Crystal record: Ni3Au3Sn2 (Amm2)

This crystal was derived from Co3Au3Sn2 (Amm2; itself made from Ni3Sn by substitution) by replacing Co by Ni.

The geometry is from PBEsol (VASP, 500 eV cutoff) under symmetry constraints. Values from the machine-learned potential PET-OMat-S follow a separate relaxation.

Computing times, on virtual CPUs of a shared server
Method | k-points | One run
PBEsol (VASP) | 9×8×8 | 2.2 min on 4 CPUs
r2SCAN+rVV10 (VASP) | 9×8×8 | 9.1 min on 8 CPUs
PET-OMat-S | n/a | under 1 s on 1 CPU
One run is the wall time to compute the 8-atom cell from scratch, at fixed geometry with those k-points, plus any analysis of its bands, orbitals and charges, which differs between methods.

A machine-learned potential finds that this structure, once disturbed, distorts and gains at least 11 meV per atom. The density of states is a broadened average over interpolated bands, and can be 20% or more from the value at the Fermi level itself. The properties listed below are for a state with no moment on Ni.

The crystal is orthorhombic (Amm2). Its primitive cell in extended XYZ format, in Å:
8
Lattice="4.1482 0 0 0 2.7945 5.4928 0 -2.7945 5.4928" pbc="T T T"
Ni 0 -1.474 6.522
Ni 2.074 0 1.626
Ni 0 1.474 6.522
Sn 2.074 0 7.245
Sn 0 0 3.277
Au 2.074 -1.389 4.824
Au 0 0 9.102
Au 2.074 1.389 4.824

At 0 K, PET-OMat-S finds it unstable against strain.

Property | Method and value
Formation energy (eV/atom) | PBEsol gives −0.022, PET-OMat-S gives −0.002
Volume per atom (Å³) | PBEsol gives 15.92, PET-OMat-S gives 16.97
Density of states at E_F (states/eV per atom) | PBEsol gives 0.60

It has no band gap in PBEsol, and the states at the Fermi level are mainly Ni d. Local-orbital PBEsol in the program SIESTA has no result, as it relaxes the parent to another structure.